Relaxed structures: Pb5S3Te2

In Pb5S3Te2, every Pb atom was replaced by Ge or Sn. Each began in the structure of Pb5S3Te2, and the atoms and the lattice relaxed within its symmetry.

Pb5S3Te2 (I4/mmm), unstable to distortion according to a learned potential, relaxed in r2SCAN (VASP):
{"group": "I4/mmm", "cell": {"a": 4.405, "c": 30.836}, "sites": [["Pb", "2a", 0, 0, 0], ["Pb", "4e", 0, 0, 0.1915], ["Pb", "4e", 0, 0, 0.4052], ["S", "2b", 0, 0, 0.5], ["S", "4e", 0, 0, 0.0956], ["Te", "4e", 0, 0, 0.3]]}

Pb5S3Te2 (I4/mmm), unstable to distortion according to a learned potential, relaxed in PBE (CP2K):
{"group": "I4/mmm", "cell": {"a": 4.438, "c": 31.071}, "sites": [["Pb", "2a", 0, 0, 0], ["Pb", "4e", 0, 0, 0.1913], ["Pb", "4e", 0, 0, 0.405], ["S", "2b", 0, 0, 0.5], ["S", "4e", 0, 0, 0.0958], ["Te", "4e", 0, 0, 0.2998]]}

Ge5S3Te2 (I4/mmm), unstable to distortion according to a learned potential, relaxed in r2SCAN (VASP):
{"group": "I4/mmm", "cell": {"a": 4.013, "c": 28.253}, "sites": [["Ge", "2a", 0, 0, 0], ["Ge", "4e", 0, 0, 0.1867], ["Ge", "4e", 0, 0, 0.4057], ["S", "2b", 0, 0, 0.5], ["S", "4e", 0, 0, 0.0956], ["Te", "4e", 0, 0, 0.3024]]}

Ge5S3Te2 (I4/mmm), unstable to distortion according to a learned potential, relaxed in PBE (CP2K):
{"group": "I4/mmm", "cell": {"a": 4.054, "c": 28.545}, "sites": [["Ge", "2a", 0, 0, 0], ["Ge", "4e", 0, 0, 0.1863], ["Ge", "4e", 0, 0, 0.4058], ["S", "2b", 0, 0, 0.5], ["S", "4e", 0, 0, 0.0953], ["Te", "4e", 0, 0, 0.3018]]}

Sn5S3Te2 (I4/mmm), unstable to distortion according to a learned potential, relaxed in r2SCAN (VASP):
{"group": "I4/mmm", "cell": {"a": 4.298, "c": 29.965}, "sites": [["S", "2b", 0, 0, 0.5], ["S", "4e", 0, 0, 0.0961], ["Sn", "2a", 0, 0, 0], ["Sn", "4e", 0, 0, 0.1913], ["Sn", "4e", 0, 0, 0.4057], ["Te", "4e", 0, 0, 0.3003]]}

Sn5S3Te2 (I4/mmm), unstable to distortion according to a learned potential, relaxed in PBE (CP2K):
{"group": "I4/mmm", "cell": {"a": 4.351, "c": 30.385}, "sites": [["S", "2b", 0, 0, 0.5], ["S", "4e", 0, 0, 0.0961], ["Sn", "2a", 0, 0, 0], ["Sn", "4e", 0, 0, 0.1911], ["Sn", "4e", 0, 0, 0.4055], ["Te", "4e", 0, 0, 0.3001]]}

Sn5S3Te2 (I4/mmm), held on the lattice of Pb5S3Te2, relaxed in LDA (VASP):
{"group": "I4/mmm", "cell": {"a": 4.317, "c": 30.239}, "sites": [["S", "2b", 0, 0, 0.5], ["S", "4e", 0, 0, 0.0959], ["Sn", "2a", 0, 0, 0], ["Sn", "4e", 0, 0, 0.1904], ["Sn", "4e", 0, 0, 0.4061], ["Te", "4e", 0, 0, 0.3008]]}

Sn5S3Te2 (I4/mmm), held on the lattice of Pb5S3Te2, relaxed in r2SCAN (VASP):
{"group": "I4/mmm", "cell": {"a": 4.405, "c": 30.839}, "sites": [["S", "2b", 0, 0, 0.5], ["S", "4e", 0, 0, 0.0955], ["Sn", "2a", 0, 0, 0], ["Sn", "4e", 0, 0, 0.1877], ["Sn", "4e", 0, 0, 0.4061], ["Te", "4e", 0, 0, 0.3034]]}

Sn5S3Te2 (I4/mmm), held on the lattice of Pb5S3Te2, relaxed in PBE (CP2K):
{"group": "I4/mmm", "cell": {"a": 4.438, "c": 31.073}, "sites": [["S", "2b", 0, 0, 0.5], ["S", "4e", 0, 0, 0.0957], ["Sn", "2a", 0, 0, 0], ["Sn", "4e", 0, 0, 0.1895], ["Sn", "4e", 0, 0, 0.4058], ["Te", "4e", 0, 0, 0.3018]]}
